Relaxed structures from a DFT study of In on Zn's site in ZnSe (F-43m)

They can include metastable forms and reference structures, such as a clean host or a free molecule. Learned potentials proposed many of the starting structures, and made any amorphous part.

A periodic cell (InSe27Zn26, charge +1), relaxed in r2SCAN:
54
Lattice="-8.4998 0 8.4998 0 8.4998 8.4998 -8.4998 8.4998 0" pbc="T T T"
Zn -2.878 2.88 0.033
Zn -5.636 5.637 0.038
Zn -5.66 2.833 2.838
Zn -2.834 5.662 2.836
Zn -2.866 0.034 2.868
Zn -0.034 2.878 2.876
Zn -8.459 5.636 2.866
Zn -5.627 8.461 2.873
Se -4.249 4.242 4.252
Se -7.079 7.076 4.26
Se -9.911 9.909 4.255
Zn -5.633 0.036 5.632
Zn -8.467 2.878 5.623
Zn -0.038 5.636 5.634
Zn -2.876 8.464 5.623
Zn -2.836 2.836 5.663
Zn -11.326 5.684 5.672
Zn -5.662 5.662 5.668
Zn -8.498 8.503 5.676
Zn -5.678 11.333 5.676
Se -7.085 4.246 7.087
Se -9.915 7.083 7.086
Se -4.253 7.079 7.085
Se -12.745 9.91 7.087
Se -7.084 9.911 7.086
Se -9.915 12.738 7.085
In -8.502 0.033 8.497
Zn -5.625 2.877 8.466
Zn -2.864 5.638 8.466
Zn -8.5 5.683 8.498
Zn -11.324 8.504 8.501
Zn -5.676 8.504 8.499
Zn -8.499 11.329 8.5
Se -9.912 4.247 9.913
Se -12.741 7.076 9.919
Se -7.085 7.083 9.915
Se -9.914 9.912 9.915
Se -4.25 9.908 9.914
Se -7.079 12.735 9.92
Se -12.745 12.751 9.926
Se -15.51 9.977 9.992
Se -9.962 15.523 9.97
Zn -5.673 5.684 11.325
Zn -8.501 8.505 11.322
Zn -11.324 11.333 11.322
Se -9.916 7.079 12.744
Se -12.751 9.927 12.749
Se -7.086 9.91 12.748
Se -9.925 12.752 12.745
Se -15.572 12.753 12.754
Se -12.749 15.575 12.752
Se -9.991 9.979 15.508
Se -15.53 15.521 15.532
Se -12.755 12.755 15.574

A periodic cell (InSe27Zn26, charge -1), relaxed in r2SCAN:
54
Lattice="-8.4998 0 8.4998 0 8.4998 8.4998 -8.4998 8.4998 0" pbc="T T T"
In -7.722 7.692 0.762
Se -4.286 4.291 4.216
Se -7.127 7.124 4.245
Se -9.96 9.952 4.223
Zn -2.863 2.888 5.636
Zn -5.709 5.72 5.634
Zn -8.541 8.544 5.649
Se -7.112 4.282 7.043
Se -4.277 7.107 7.05
Se -12.776 9.956 7.042
Se -9.94 7.104 7.062
Se -7.107 9.933 7.067
Se -9.944 12.79 7.059
Zn -5.662 2.933 8.449
Zn -8.518 5.69 8.483
Zn -2.923 5.668 8.467
Zn -11.351 8.545 8.461
Zn -5.685 8.515 8.486
Zn -8.531 11.358 8.474
Se -9.955 4.281 9.888
Se -12.751 7.121 9.875
Se -7.096 7.087 9.908
Se -9.935 9.931 9.898
Se -4.289 9.959 9.884
Se -12.756 12.743 9.917
Se -7.118 12.76 9.879
Se -15.477 10.197 10.02
Se -10.222 15.464 10.07
Zn -8.554 2.926 11.336
Zn -11.365 5.717 11.292
Zn -5.683 5.666 11.327
Zn -8.515 8.516 11.32
Zn -14.167 8.586 11.332
Zn -2.947 8.565 11.345
Zn -5.708 11.378 11.29
Zn -11.347 11.346 11.352
Zn -8.579 14.163 11.353
Se -9.951 7.105 12.724
Se -7.112 9.961 12.712
Se -15.588 12.734 12.746
Se -12.764 15.582 12.732
Se -12.696 9.899 12.803
Se -9.914 12.689 12.811
Zn -8.537 5.665 14.08
Zn -5.647 8.569 14.052
Zn -11.352 14.162 14.148
Zn -14.149 11.342 14.154
Zn -11.229 8.579 14.271
Zn -8.569 11.24 14.268
Se -15.414 15.453 15.268
Se -12.683 12.682 15.584
Se -9.737 9.747 15.758
Zn -11.227 11.235 16.931
Zn -14.137 14.156 16.921

A periodic cell (InSe27Zn26, atomic moments summing to 0.7 μB), relaxed in r2SCAN:
54
Lattice="-8.4998 0 8.4998 0 8.4998 8.4998 -8.4998 8.4998 0" pbc="T T T"
Zn -2.869 2.874 0.02
Zn -5.67 2.846 2.829
Zn -2.887 0.018 2.886
Zn -0.021 2.878 2.873
Zn -8.497 5.642 2.863
Zn -5.645 8.496 2.854
Se -7.084 7.081 4.247
Se -4.25 4.25 4.25
Se -9.921 9.916 4.254
Zn -5.614 0.019 5.612
Zn -8.478 2.873 5.631
Zn -0.006 5.637 5.631
Zn -2.854 8.492 5.646
Zn -2.831 2.845 5.669
Zn -11.329 5.666 5.669
Zn -5.666 5.678 5.663
Zn -8.502 8.506 5.666
Zn -5.666 11.331 5.666
Se -7.077 4.254 7.08
Se -9.916 7.081 7.084
Se -4.248 7.079 7.085
Se -12.745 9.917 7.078
Se -7.084 9.911 7.085
Se -9.915 12.752 7.085
Zn -5.625 2.879 8.479
Zn -14.135 5.641 8.501
Zn -2.87 5.636 8.495
Zn -8.5 5.674 8.499
Zn -11.334 8.507 8.498
Zn -5.666 8.505 8.501
Zn -8.5 11.339 8.499
In -8.488 16.962 8.513
Se -9.92 4.255 9.921
Se -12.752 7.08 9.915
Se -7.082 7.08 9.917
Se -9.914 9.911 9.915
Se -4.254 9.917 9.922
Se -12.747 12.74 9.929
Se -7.084 12.754 9.915
Se -15.457 10.069 10.041
Se -10.086 15.447 10.078
Zn -11.337 5.678 11.334
Zn -5.67 5.667 11.33
Zn -8.498 8.506 11.333
Zn -11.332 11.33 11.334
Se -7.077 9.917 12.746
Se -9.915 7.079 12.751
Se -12.747 9.909 12.752
Se -15.572 12.741 12.752
Se -9.922 12.739 12.751
Se -12.748 15.555 12.751
Se -15.421 15.448 15.413
Se -10.028 10.048 15.471
Se -12.747 12.74 15.576

A periodic cell (InSe27Zn26, charge -1), relaxed in r2SCAN:
54
Lattice="-8.4998 0 8.4998 0 8.4998 8.4998 -8.4998 8.4998 0" pbc="T T T"
Zn -0.067 2.865 2.923
Zn -2.859 5.674 2.85
Zn -5.662 8.469 2.894
Se -4.27 4.238 4.266
Se -7.104 7.054 4.262
Se -9.956 9.896 4.275
Zn -8.549 14.094 5.649
Zn -5.691 5.675 5.686
Zn -8.503 8.503 5.663
Zn -2.899 8.464 5.663
Zn -11.34 11.328 5.688
Se -7.099 4.285 7.108
Se -4.267 7.05 7.105
Se -9.925 7.071 7.088
Se -12.727 9.895 7.083
Se -7.084 9.91 7.085
Se -9.947 12.735 7.109
In -7.63 0.855 7.64
Zn -8.519 5.678 8.517
Zn -11.337 8.498 8.501
Zn -5.666 8.502 8.502
Zn -8.503 11.339 8.502
Zn -5.655 14.098 8.539
Zn -14.175 11.337 8.553
Zn -2.923 11.358 8.56
Zn -11.262 14.252 8.582
Se -9.798 15.703 9.799
Se -9.945 4.247 9.942
Se -12.769 7.072 9.923
Se -7.087 7.069 9.926
Se -9.924 9.903 9.924
Se -7.109 12.738 9.945
Se -12.718 12.771 9.908
Se -4.276 9.895 9.957
Se -15.527 10.013 10.184
Zn -8.505 8.494 11.332
Zn -11.333 11.349 11.338
Zn -5.694 11.328 11.337
Zn -14.158 14.156 11.333
Zn -8.586 14.248 11.262
Zn -11.255 16.935 11.251
Se -12.738 9.911 12.743
Se -7.083 9.889 12.723
Se -9.898 12.761 12.731
Se -12.698 15.565 12.702
Se -9.929 7.07 12.764
Se -15.584 12.744 12.751
Zn -14.138 16.932 14.132
Zn -14.161 11.334 14.16
Zn -8.545 11.32 14.189
Zn -11.33 14.152 14.157
Se -10.178 9.99 15.54
Se -15.478 15.318 15.469
Se -12.747 12.743 15.584

A periodic cell (InSe64Zn63, charge +1), relaxed in r2SCAN:
128
Lattice="-11.333 0 11.333 0 11.333 11.333 -11.333 11.333 0" pbc="T T T"
Zn -2.886 2.887 0.034
Zn -5.669 5.67 0.006
Zn -8.453 8.454 0.037
Zn -5.676 2.841 2.841
Zn -8.49 5.657 2.841
Zn -2.841 5.677 2.841
Zn -5.656 8.491 2.841
Zn -2.88 0.037 2.88
Zn -0.035 2.885 2.884
Zn -11.295 8.454 2.88
Zn -8.449 11.296 2.884
Se -4.248 4.247 4.249
Se -7.081 7.08 4.25
Se -9.914 9.913 4.26
Se -12.748 12.748 4.258
Zn -5.666 0.009 5.666
Zn -8.491 2.842 5.656
Zn -2.84 2.841 5.676
Zn -11.325 5.669 5.664
Zn -5.665 5.665 5.666
Zn -0.007 5.669 5.668
Zn -14.165 8.504 5.674
Zn -8.49 8.491 5.677
Zn -2.842 8.491 5.655
Zn -11.332 11.334 5.685
Zn -5.667 11.326 5.665
Zn -8.501 14.167 5.676
Se -7.083 4.247 7.083
Se -9.917 7.081 7.084
Se -4.249 7.08 7.083
Se -12.749 9.915 7.085
Se -7.082 9.915 7.083
Se -15.581 12.746 7.084
Se -9.915 12.749 7.085
Se -12.747 15.58 7.084
Zn -11.297 2.887 8.446
Zn -2.885 11.297 8.447
Zn -8.452 0.037 8.451
Zn -5.656 2.842 8.492
Zn -14.165 5.681 8.5
Zn -8.491 5.677 8.491
Zn -2.841 5.657 8.491
Zn -16.991 8.504 8.501
Zn -11.33 8.504 8.501
Zn -5.676 8.491 8.491
Zn -0.037 8.454 8.452
Zn -14.163 11.336 8.502
Zn -8.502 11.332 8.501
Zn -11.335 14.165 8.502
Zn -5.678 14.168 8.5
Zn -8.502 16.993 8.501
Se -9.916 4.257 9.916
Se -12.749 7.085 9.916
Se -7.083 7.082 9.918
Se -15.581 9.915 9.916
Se -9.916 9.915 9.916
Se -4.259 9.914 9.915
Se -18.407 12.748 9.917
Se -12.749 12.748 9.917
Se -7.085 12.749 9.915
Se -15.582 15.581 9.918
Se -9.915 15.579 9.916
Se -12.749 18.405 9.916
In -11.334 0.013 11.331
Zn -8.448 2.886 11.297
Zn -11.333 5.687 11.332
Zn -5.664 5.669 11.325
Zn -14.164 8.504 11.335
Zn -8.502 8.504 11.33
Zn -2.879 8.455 11.296
Zn -16.981 11.334 11.333
Zn -11.333 11.334 11.332
Zn -5.685 11.334 11.332
Zn -14.164 14.165 11.331
Zn -8.502 14.165 11.335
Zn -11.333 16.983 11.333
Se -12.749 4.257 12.749
Se -15.582 7.082 12.748
Se -9.916 7.085 12.749
Se -12.749 9.915 12.749
Se -7.085 9.915 12.749
Se -9.916 12.748 12.749
Se -4.257 12.748 12.748
Se -7.082 15.58 12.748
Se -18.406 9.914 12.751
Se -15.58 12.749 12.751
Se -21.168 12.825 12.83
Se -18.405 15.593 12.758
Se -12.75 15.579 12.75
Se -15.589 18.408 12.755
Se -9.915 18.405 12.75
Se -12.819 21.174 12.822
Zn -8.501 5.68 14.165
Zn -11.335 8.504 14.163
Zn -5.675 8.504 14.164
Zn -14.164 11.332 14.163
Zn -8.502 11.337 14.163
Zn -16.989 14.168 14.164
Zn -11.331 14.165 14.163
Zn -14.164 16.993 14.164
Se -12.748 7.082 15.582
Se -15.582 9.915 15.582
Se -9.916 9.915 15.58
Se -12.75 12.749 15.58
Se -7.083 12.746 15.582
Se -18.406 12.757 15.592
Se -21.241 15.592 15.593
Se -15.583 15.584 15.583
Se -9.917 15.581 15.582
Se -18.415 18.417 15.583
Se -12.755 18.408 15.59
Se -15.59 21.243 15.59
Zn -8.501 8.504 16.99
Zn -11.334 11.334 16.98
Zn -14.165 14.168 16.987
Zn -17 17.003 16.999
Se -12.751 9.914 18.406
Se -9.917 12.749 18.407
Se -15.593 12.758 18.405
Se -18.416 15.584 18.416
Se -12.758 15.593 18.404
Se -21.243 18.408 18.409
Se -15.584 18.417 18.415
Se -18.408 21.243 18.408
Se -12.831 12.828 21.166
Se -15.594 15.593 21.24
Se -18.409 18.408 21.243
Se -21.177 21.175 21.178

A periodic cell (InSe64Zn63, atomic moments summing to 0.7 μB), relaxed in r2SCAN:
128
Lattice="-11.333 0 11.333 0 11.333 11.333 -11.333 11.333 0" pbc="T T T"
Zn -2.88 2.882 0.012
Zn -5.664 5.664 0.004
Zn -8.447 8.45 0.001
Zn -5.675 2.842 2.837
Zn -8.499 5.668 2.834
Zn -2.84 5.678 2.838
Zn -5.665 8.501 2.835
Zn -2.899 0.014 2.896
Zn -0.015 2.887 2.884
Zn -11.332 8.451 2.886
Zn -8.458 11.331 2.875
Se -7.084 7.084 4.249
Se -4.252 4.253 4.252
Se -9.917 9.915 4.252
Se -12.756 12.753 4.256
Zn -5.667 0.007 5.666
Zn -8.496 2.843 5.658
Zn -2.838 2.842 5.673
Zn -11.328 5.664 5.669
Zn -5.668 5.672 5.666
Zn -0.006 5.664 5.665
Zn -14.169 8.497 5.674
Zn -8.498 8.501 5.668
Zn -2.837 8.5 5.662
Zn -11.336 11.335 5.67
Zn -5.666 11.328 5.667
Zn -8.499 14.167 5.672
Se -7.082 4.253 7.081
Se -9.916 7.084 7.081
Se -4.25 7.084 7.083
Se -12.751 9.916 7.084
Se -7.084 9.915 7.083
Se -9.919 12.748 7.085
Se -15.584 12.752 7.082
Se -12.752 15.584 7.084
Zn -8.437 0.015 8.435
Zn -0.006 8.448 8.443
Zn -5.66 2.842 8.495
Zn -11.32 2.881 8.453
Zn -14.167 5.671 8.499
Zn -8.495 5.678 8.494
Zn -2.836 5.667 8.497
Zn -16.992 8.497 8.496
Zn -11.333 8.501 8.498
Zn -5.671 8.5 8.496
Zn -14.169 11.336 8.497
Zn -8.5 11.334 8.499
Zn -2.874 11.328 8.46
Zn -11.335 14.169 8.499
Zn -5.672 14.167 8.499
Zn -8.498 16.992 8.497
Se -9.912 4.258 9.912
Se -12.75 7.083 9.916
Se -7.081 7.083 9.915
Se -15.582 9.916 9.916
Se -9.916 9.915 9.916
Se -4.254 9.914 9.916
Se -12.75 12.748 9.916
Se -7.085 12.748 9.918
Se -18.41 12.754 9.911
Se -15.582 15.584 9.914
Se -9.918 15.581 9.917
Se -12.752 18.415 9.915
Zn -8.449 2.888 11.319
Zn -11.333 5.674 11.333
Zn -5.668 5.664 11.328
Zn -2.891 8.448 11.328
Zn -14.168 8.501 11.333
Zn -8.499 8.501 11.332
Zn -16.996 11.335 11.33
Zn -11.334 11.335 11.333
Zn -5.672 11.335 11.335
Zn -14.168 14.169 11.331
Zn -8.5 14.169 11.334
Zn -11.334 16.999 11.332
In -11.324 22.624 11.343
Se -9.916 7.083 12.75
Se -18.414 9.915 12.749
Se -12.75 9.915 12.75
Se -15.581 12.748 12.747
Se -12.749 15.581 12.748
Se -9.916 18.417 12.75
Se -12.754 4.258 12.754
Se -15.585 7.084 12.75
Se -7.085 9.915 12.751
Se -9.916 12.748 12.75
Se -4.258 12.754 12.755
Se -18.394 15.603 12.761
Se -7.085 15.585 12.751
Se -15.611 18.385 12.763
Se -21.121 12.894 12.878
Se -12.915 21.104 12.909
Zn -8.499 5.672 14.168
Zn -11.334 8.501 14.167
Zn -5.674 8.497 14.169
Zn -14.167 11.334 14.166
Zn -8.498 11.336 14.168
Zn -16.994 14.167 14.167
Zn -11.332 14.169 14.166
Zn -14.169 16.992 14.169
Se -12.751 7.083 15.584
Se -15.583 9.915 15.582
Se -9.916 9.915 15.582
Se -12.748 12.748 15.581
Se -18.393 12.757 15.606
Se -7.082 12.752 15.583
Se -21.238 15.602 15.605
Se -15.584 15.578 15.585
Se -9.915 15.584 15.581
Se -18.414 18.409 15.585
Se -12.762 18.385 15.611
Se -15.612 21.233 15.612
Zn -8.498 8.497 16.992
Zn -11.331 11.335 16.994
Zn -14.167 14.167 16.994
Zn -17 16.997 17
Se -12.751 9.914 18.412
Se -15.603 12.757 18.396
Se -9.911 12.754 18.408
Se -18.414 15.579 18.415
Se -12.76 15.6 18.396
Se -21.237 18.385 18.388
Se -15.584 18.409 18.415
Se -18.387 21.233 18.387
Se -12.868 12.878 21.131
Se -21.091 21.105 21.085
Se -15.603 15.6 21.239
Se -18.388 18.385 21.237

A periodic cell (InSe27Zn26, charge +1), relaxed in HSE06:
54
Lattice="-8.4998 0 8.4998 0 8.4998 8.4998 -8.4998 8.4998 0" pbc="T T T"
Zn -2.882 2.885 0.04
Zn -5.628 5.631 0.042
Zn -5.661 2.837 2.838
Zn -2.838 5.661 2.837
Zn -2.87 0.041 2.872
Zn -0.038 2.881 2.88
Zn -8.454 5.629 2.873
Zn -5.621 8.457 2.88
Se -4.246 4.24 4.252
Se -7.082 7.079 4.267
Se -9.911 9.911 4.262
Zn -5.627 0.039 5.628
Zn -8.46 2.885 5.616
Zn -0.042 5.633 5.63
Zn -2.881 8.457 5.619
Zn -2.836 2.835 5.665
Zn -11.326 5.684 5.674
Zn -5.661 5.659 5.663
Zn -8.499 8.504 5.681
Zn -5.679 11.331 5.676
Se -7.085 4.256 7.088
Se -9.913 7.081 7.085
Se -4.262 7.079 7.085
Se -12.74 9.909 7.088
Se -7.082 9.913 7.085
Se -9.913 12.732 7.085
In -8.503 0.025 8.497
Zn -5.62 2.883 8.463
Zn -2.868 5.632 8.459
Zn -8.5 5.684 8.5
Zn -11.319 8.504 8.499
Zn -5.68 8.505 8.499
Zn -8.5 11.323 8.5
Se -9.913 4.255 9.916
Se -12.736 7.081 9.917
Se -7.083 7.082 9.915
Se -9.915 9.912 9.917
Se -4.259 9.91 9.915
Se -7.082 12.731 9.916
Se -12.745 12.755 9.931
Se -15.494 9.99 10.005
Se -9.98 15.503 9.989
Zn -5.676 5.683 11.325
Zn -8.5 8.504 11.318
Zn -11.323 11.331 11.321
Se -9.915 7.079 12.736
Se -7.085 9.909 12.74
Se -9.932 12.753 12.746
Se -12.748 15.571 12.748
Se -12.749 9.932 12.75
Se -15.57 12.753 12.754
Se -10.007 10 15.49
Se -15.514 15.507 15.519
Se -12.753 12.752 15.568

A periodic cell (InSe27Zn26, net moment 1 μB), relaxed in HSE06:
54
Lattice="-8.4998 0 8.4998 0 8.4998 8.4998 -8.4998 8.4998 0" pbc="T T T"
Zn -2.859 2.864 0.022
Zn -5.673 2.851 2.826
Zn -5.65 8.497 2.85
Zn -2.884 0.021 2.881
Zn -0.023 2.871 2.864
Zn -8.501 5.646 2.86
Se -4.249 4.251 4.25
Se -7.089 7.084 4.248
Se -9.922 9.918 4.256
Zn -5.618 0.022 5.616
Zn -8.477 2.863 5.642
Zn -2.828 2.848 5.671
Zn -11.33 5.664 5.668
Zn -5.665 5.682 5.66
Zn -8.504 8.507 5.668
Zn -2.848 8.492 5.653
Zn -5.665 11.331 5.666
Se -7.078 4.262 7.079
Se -9.917 7.078 7.082
Se -4.25 7.081 7.088
Se -12.743 9.918 7.078
Se -7.083 9.913 7.085
Se -9.912 12.757 7.088
Zn -5.635 2.873 8.477
Zn -14.138 5.645 8.497
Zn -2.868 5.64 8.497
Zn -8.5 5.676 8.5
Zn -11.332 8.506 8.496
Zn -5.668 8.506 8.503
Zn -8.501 11.339 8.499
In -8.482 16.938 8.517
Se -9.921 4.261 9.921
Se -12.752 7.084 9.91
Se -7.08 7.078 9.919
Se -9.915 9.913 9.916
Se -4.257 9.919 9.923
Se -12.752 12.737 9.924
Se -7.088 12.759 9.91
Se -15.475 10.051 10.024
Se -10.077 15.462 10.067
Zn -11.339 5.682 11.334
Zn -5.669 5.665 11.332
Zn -8.497 8.505 11.33
Zn -11.332 11.331 11.335
Se -9.912 7.082 12.749
Se -7.076 9.918 12.742
Se -15.578 12.737 12.748
Se -12.745 9.908 12.754
Se -9.916 12.735 12.758
Se -12.749 15.562 12.751
Zn -8.504 5.642 14.133
Se -15.432 15.463 15.423
Se -10.007 10.025 15.492
Se -12.742 12.735 15.581

A periodic cell (InSe27Zn26, charge -1), relaxed in HSE06:
54
Lattice="-8.4998 0 8.4998 0 8.4998 8.4998 -8.4998 8.4998 0" pbc="T T T"
In -7.725 7.692 0.763
Se -4.288 4.29 4.21
Se -7.126 7.119 4.24
Se -9.957 9.951 4.23
Zn -2.863 2.889 5.637
Zn -5.705 5.721 5.636
Zn -8.536 8.537 5.649
Se -7.119 4.282 7.033
Se -4.273 7.118 7.046
Se -12.767 9.952 7.048
Se -9.941 7.1 7.059
Se -7.105 9.935 7.063
Se -9.94 12.781 7.065
Zn -5.659 2.937 8.441
Zn -8.521 5.686 8.482
Zn -2.927 5.664 8.463
Zn -11.349 8.536 8.468
Zn -5.684 8.52 8.485
Zn -8.522 11.357 8.478
Se -9.967 4.277 9.883
Se -12.763 7.116 9.874
Se -7.097 7.089 9.904
Se -9.937 9.938 9.897
Se -4.281 9.969 9.875
Se -12.755 12.74 9.921
Se -7.116 12.77 9.884
Se -15.473 10.203 10.022
Se -10.23 15.462 10.076
Zn -8.558 2.93 11.34
Zn -11.362 5.721 11.294
Zn -5.683 5.666 11.322
Zn -8.517 8.52 11.317
Zn -14.168 8.579 11.333
Zn -5.711 11.373 11.289
Zn -2.952 8.57 11.352
Zn -11.346 11.346 11.356
Zn -8.577 14.162 11.351
Se -9.952 7.116 12.731
Se -7.125 9.969 12.719
Se -15.581 12.736 12.748
Se -12.765 15.573 12.735
Se -12.704 9.896 12.797
Se -9.907 12.694 12.805
Zn -5.642 8.576 14.047
Zn -8.539 5.66 14.079
Zn -11.35 14.156 14.148
Zn -14.146 11.343 14.156
Zn -11.227 8.593 14.273
Zn -8.586 11.235 14.275
Se -15.41 15.455 15.259
Se -12.69 12.69 15.588
Se -9.717 9.721 15.779
Zn -11.222 11.231 16.913
Zn -14.143 14.154 16.92

A periodic cell (InSe27Zn26, charge +1), relaxed in DD-RSH-CAM:
54
Lattice="-8.4998 0 8.4998 0 8.4998 8.4998 -8.4998 8.4998 0" pbc="T T T"
Zn -2.878 2.88 0.033
Zn -5.636 5.637 0.038
Zn -5.66 2.833 2.838
Zn -2.834 5.662 2.836
Zn -2.866 0.034 2.868
Zn -0.034 2.878 2.876
Zn -8.459 5.636 2.866
Zn -5.627 8.461 2.873
Se -4.249 4.242 4.252
Se -7.079 7.076 4.26
Se -9.911 9.909 4.255
Zn -5.633 0.036 5.632
Zn -8.467 2.878 5.623
Zn -0.038 5.636 5.634
Zn -2.876 8.464 5.623
Zn -2.836 2.836 5.663
Zn -11.326 5.684 5.672
Zn -5.662 5.662 5.668
Zn -8.498 8.503 5.676
Zn -5.678 11.333 5.676
Se -7.085 4.246 7.087
Se -9.915 7.083 7.086
Se -4.253 7.079 7.085
Se -12.745 9.91 7.087
Se -7.084 9.911 7.086
Se -9.915 12.738 7.085
In -8.502 0.033 8.497
Zn -5.625 2.877 8.466
Zn -2.864 5.638 8.466
Zn -8.5 5.683 8.498
Zn -11.324 8.504 8.501
Zn -5.676 8.504 8.499
Zn -8.499 11.329 8.5
Se -9.912 4.247 9.913
Se -12.741 7.076 9.919
Se -7.085 7.083 9.915
Se -9.914 9.912 9.915
Se -4.25 9.908 9.914
Se -7.079 12.735 9.92
Se -12.745 12.751 9.926
Se -15.51 9.977 9.992
Se -9.962 15.523 9.97
Zn -5.673 5.684 11.325
Zn -8.501 8.505 11.322
Zn -11.324 11.333 11.322
Se -9.916 7.079 12.744
Se -12.751 9.927 12.749
Se -7.086 9.91 12.748
Se -9.925 12.752 12.745
Se -15.572 12.753 12.754
Se -12.749 15.575 12.752
Se -9.991 9.979 15.508
Se -15.53 15.521 15.532
Se -12.755 12.755 15.574

A periodic cell (InSe27Zn26, net moment 1 μB), relaxed in DD-RSH-CAM:
54
Lattice="-8.4998 0 8.4998 0 8.4998 8.4998 -8.4998 8.4998 0" pbc="T T T"
Zn -2.855 2.862 0.022
Zn -5.674 2.856 2.825
Zn -5.653 8.5 2.846
Zn -2.896 0.03 2.892
Zn -0.026 2.873 2.864
Zn -8.503 5.646 2.863
Se -4.25 4.255 4.25
Se -7.089 7.088 4.246
Se -9.922 9.922 4.258
Zn -5.607 0.03 5.605
Zn -8.477 2.861 5.646
Zn -2.828 2.852 5.671
Zn -11.328 5.663 5.671
Zn -5.665 5.683 5.659
Zn -8.504 8.506 5.668
Zn -2.843 8.494 5.657
Zn -5.665 11.327 5.668
Se -7.078 4.264 7.078
Se -9.916 7.082 7.083
Se -4.251 7.085 7.086
Se -12.74 9.923 7.078
Se -7.086 9.913 7.087
Se -9.912 12.761 7.088
Zn -5.635 2.874 8.475
Zn -14.135 5.645 8.495
Zn -2.874 5.638 8.496
Zn -8.5 5.676 8.5
Zn -11.332 8.506 8.496
Zn -5.669 8.505 8.503
Zn -8.5 11.339 8.499
In -8.473 16.902 8.528
Se -9.922 4.264 9.92
Se -12.754 7.087 9.91
Se -7.081 7.081 9.918
Se -9.913 9.913 9.914
Se -4.26 9.924 9.921
Se -12.753 12.736 9.93
Se -7.089 12.765 9.909
Se -15.487 10.05 10.011
Se -10.097 15.462 10.082
Zn -11.341 5.683 11.334
Zn -5.671 5.664 11.33
Zn -8.496 8.505 11.33
Zn -11.331 11.327 11.335
Se -9.913 7.085 12.748
Se -7.078 9.923 12.739
Se -15.572 12.736 12.747
Se -12.745 9.909 12.755
Se -9.92 12.733 12.759
Se -12.749 15.552 12.751
Zn -8.504 5.639 14.127
Se -15.417 15.463 15.403
Se -9.985 10.009 15.515
Se -12.74 12.733 15.576

A periodic cell (InSe27Zn26, charge -1), relaxed in DD-RSH-CAM:
54
Lattice="-8.4998 0 8.4998 0 8.4998 8.4998 -8.4998 8.4998 0" pbc="T T T"
In -7.736 7.703 0.753
Se -4.284 4.29 4.216
Se -7.131 7.125 4.235
Se -9.957 9.951 4.231
Zn -2.859 2.889 5.64
Zn -5.71 5.722 5.628
Zn -8.536 8.536 5.651
Se -7.117 4.286 7.032
Se -4.278 7.114 7.042
Se -12.767 9.954 7.046
Se -9.941 7.101 7.061
Se -7.105 9.935 7.064
Se -9.939 12.787 7.065
Zn -5.66 2.933 8.436
Zn -8.518 5.687 8.482
Zn -2.925 5.666 8.46
Zn -11.349 8.537 8.467
Zn -5.685 8.516 8.484
Zn -8.525 11.355 8.477
Se -9.966 4.285 9.884
Se -12.765 7.123 9.87
Se -7.096 7.09 9.906
Se -9.936 9.935 9.898
Se -4.292 9.971 9.878
Se -12.757 12.743 9.918
Se -7.121 12.773 9.877
Se -15.481 10.198 10.015
Se -10.225 15.468 10.073
Zn -8.564 2.927 11.338
Zn -11.37 5.721 11.291
Zn -5.684 5.665 11.322
Zn -8.515 8.517 11.318
Zn -14.166 8.579 11.334
Zn -5.711 11.384 11.288
Zn -2.951 8.577 11.351
Zn -11.347 11.346 11.352
Zn -8.577 14.157 11.353
Se -9.957 7.113 12.723
Se -7.12 9.972 12.709
Se -15.586 12.738 12.746
Se -12.767 15.578 12.73
Se -12.692 9.897 12.807
Se -9.911 12.684 12.817
Zn -5.644 8.58 14.049
Zn -8.543 5.664 14.079
Zn -11.353 14.161 14.146
Zn -14.148 11.342 14.154
Zn -11.216 8.584 14.283
Zn -8.576 11.223 14.283
Se -15.416 15.462 15.267
Se -12.677 12.678 15.586
Se -9.696 9.703 15.802
Zn -11.213 11.22 16.925
Zn -14.14 14.151 16.92
